Relaxed structures: YCuAl

In YCuAl, every Cu atom was replaced by Mg, Ni or Ag. Each began in the structure of YCuAl, and the atoms and the lattice relaxed within its symmetry.

YCuAl (P-62m), relaxed in rev-vdW-DF2 (VASP):
{"group": "P-62m", "cell": {"a": 7.143, "c": 3.854}, "sites": [["Al", "3g", 0, 0.2388, 0.5], ["Cu", "1a", 0, 0, 0], ["Cu", "2d", "1/3", "2/3", 0.5], ["Y", "3f", 0, 0.5856, 0]]}

YCuAl (P-62m), relaxed in LAK (VASP):
{"group": "P-62m", "cell": {"a": 7.215, "c": 3.92}, "sites": [["Al", "3g", 0, 0.2349, 0.5], ["Cu", "1a", 0, 0, 0], ["Cu", "2d", "1/3", "2/3", 0.5], ["Y", "3f", 0, 0.5848, 0]]}

YCuAl (P-62m), relaxed in OFR2 (VASP):
{"group": "P-62m", "cell": {"a": 7.104, "c": 3.835}, "sites": [["Al", "3g", 0, 0.2377, 0.5], ["Cu", "1a", 0, 0, 0], ["Cu", "2d", "1/3", "2/3", 0.5], ["Y", "3f", 0, 0.5853, 0]]}

YMgAl (P-62m), relaxed in r2SCAN (our DFT code):
{"group": "P-62m", "cell": {"a": 7.203, "c": 4.679}, "sites": [["Al", "3g", 0, 0.2335, 0.5], ["Mg", "1a", 0, 0, 0], ["Mg", "2d", "1/3", "2/3", 0.5], ["Y", "3f", 0, 0.5677, 0]]}

YMgAl (P-62m), relaxed in rev-vdW-DF2 (VASP):
{"group": "P-62m", "cell": {"a": 7.197, "c": 4.632}, "sites": [["Al", "3g", 0, 0.2359, 0.5], ["Mg", "1a", 0, 0, 0], ["Mg", "2d", "1/3", "2/3", 0.5], ["Y", "3f", 0, 0.568, 0]]}

YMgAl (P-62m), relaxed in LAK (VASP):
{"group": "P-62m", "cell": {"a": 7.232, "c": 4.685}, "sites": [["Al", "3g", 0, 0.2336, 0.5], ["Mg", "1a", 0, 0, 0], ["Mg", "2d", "1/3", "2/3", 0.5], ["Y", "3f", 0, 0.5695, 0]]}

YMgAl (P-62m), relaxed in OFR2 (VASP):
{"group": "P-62m", "cell": {"a": 7.161, "c": 4.633}, "sites": [["Al", "3g", 0, 0.2345, 0.5], ["Mg", "1a", 0, 0, 0], ["Mg", "2d", "1/3", "2/3", 0.5], ["Y", "3f", 0, 0.5673, 0]]}

YNiAl (P-62m), relaxed in rev-vdW-DF2 (VASP):
{"group": "P-62m", "cell": {"a": 6.932, "c": 3.878}, "sites": [["Al", "3g", 0, 0.2351, 0.5], ["Ni", "1a", 0, 0, 0], ["Ni", "2d", "1/3", "2/3", 0.5], ["Y", "3f", 0, 0.5833, 0]]}

YNiAl (P-62m), relaxed in OFR2 (VASP):
{"group": "P-62m", "cell": {"a": 6.896, "c": 3.865}, "sites": [["Al", "3g", 0, 0.234, 0.5], ["Ni", "1a", 0, 0, 0], ["Ni", "2d", "1/3", "2/3", 0.5], ["Y", "3f", 0, 0.5832, 0]]}

YAgAl (P-62m), relaxed in rev-vdW-DF2 (VASP):
{"group": "P-62m", "cell": {"a": 7.225, "c": 4.187}, "sites": [["Ag", "1a", 0, 0, 0], ["Ag", "2d", "1/3", "2/3", 0.5], ["Al", "3g", 0, 0.2384, 0.5], ["Y", "3f", 0, 0.5843, 0]]}

YAgAl (P-62m), relaxed in LAK (VASP):
{"group": "P-62m", "cell": {"a": 7.317, "c": 4.301}, "sites": [["Ag", "1a", 0, 0, 0], ["Ag", "2d", "1/3", "2/3", 0.5], ["Al", "3g", 0, 0.2328, 0.5], ["Y", "3f", 0, 0.5841, 0]]}

YAgAl (P-62m), relaxed in OFR2 (VASP):
{"group": "P-62m", "cell": {"a": 7.182, "c": 4.18}, "sites": [["Ag", "1a", 0, 0, 0], ["Ag", "2d", "1/3", "2/3", 0.5], ["Al", "3g", 0, 0.2367, 0.5], ["Y", "3f", 0, 0.5843, 0]]}

YAgAl (P-62m), held on the lattice of YCuAl, relaxed in r2SCAN (our DFT code):
{"group": "P-62m", "cell": {"a": 7.156, "c": 3.858}, "sites": [["Ag", "1a", 0, 0, 0], ["Ag", "2d", "1/3", "2/3", 0.5], ["Al", "3g", 0, 0.2438, 0.5], ["Y", "3f", 0, 0.5866, 0]]}

YAgAl (P-62m), held on the lattice of YCuAl, relaxed in PBEsol (our DFT code):
{"group": "P-62m", "cell": {"a": 7.094, "c": 3.828}, "sites": [["Ag", "1a", 0, 0, 0], ["Ag", "2d", "1/3", "2/3", 0.5], ["Al", "3g", 0, 0.2459, 0.5], ["Y", "3f", 0, 0.5867, 0]]}

YAgAl (P-62m), held on the lattice of YCuAl, relaxed in rev-vdW-DF2 (VASP):
{"group": "P-62m", "cell": {"a": 7.143, "c": 3.854}, "sites": [["Ag", "1a", 0, 0, 0], ["Ag", "2d", "1/3", "2/3", 0.5], ["Al", "3g", 0, 0.246, 0.5], ["Y", "3f", 0, 0.5871, 0]]}

YAgAl (P-62m), held on the lattice of YCuAl, relaxed in LAK (VASP):
{"group": "P-62m", "cell": {"a": 7.207, "c": 3.929}, "sites": [["Ag", "1a", 0, 0, 0], ["Ag", "2d", "1/3", "2/3", 0.5], ["Al", "3g", 0, 0.2419, 0.5], ["Y", "3f", 0, 0.5858, 0]]}

YAgAl (P-62m), held on the lattice of YCuAl, relaxed in OFR2 (VASP):
{"group": "P-62m", "cell": {"a": 7.104, "c": 3.836}, "sites": [["Ag", "1a", 0, 0, 0], ["Ag", "2d", "1/3", "2/3", 0.5], ["Al", "3g", 0, 0.2448, 0.5], ["Y", "3f", 0, 0.5869, 0]]}
